Relaxed structures: Mn2FePd6

Shear strain was applied to Mn2FePd6 between [100] and [010]. The strain is the decrease of the right angle between them, in hundredths of a radian. Indices refer to the conventional cell of the ordered crystal (Fmmm). On the tetragonal axes of the simpler crystal in which Mn and Fe aren't told apart, [010] is of the type <001> and [100] is of the type <110>. Only the atoms relaxed in the strained cells.

Mn2FePd6 (Fmmm), +1.5% shear strain between [100] and [010], spin-polarized, not the ground state, relaxed in PBEsol (VASP):
{"group": "C2/m", "cell": {"a": 3.917, "b": 11.786, "c": 5.814, "beta": 108.83}, "sites": [["Fe", "2a", 0, 0, 0], ["Mn", "4g", 0, 0.3352, 0], ["Pd", "4i", 0.1589, 0.5, 0.3175], ["Pd", "8j", 0.159, 0.166, 0.3185]]}

Mn2FePd6 (Fmmm), +3% shear strain between [100] and [010], spin-polarized, not the ground state, relaxed in PBEsol (VASP):
{"group": "C2/m", "cell": {"a": 3.918, "b": 11.786, "c": 5.786, "beta": 108.06}, "sites": [["Fe", "2a", 0, 0, 0], ["Mn", "4g", 0, 0.3352, 0], ["Pd", "4i", 0.159, 0.5, 0.3175], ["Pd", "8j", 0.1587, 0.166, 0.3184]]}

Mn2FePd6 (Fmmm), +4.5% shear strain between [100] and [010], spin-polarized, not the ground state, relaxed in PBEsol (VASP):
{"group": "C2/m", "cell": {"a": 3.918, "b": 11.786, "c": 5.759, "beta": 107.29}, "sites": [["Fe", "2a", 0, 0, 0], ["Mn", "4g", 0, 0.3352, 0], ["Pd", "4i", 0.1591, 0.5, 0.3174], ["Pd", "8j", 0.1585, 0.166, 0.3183]]}
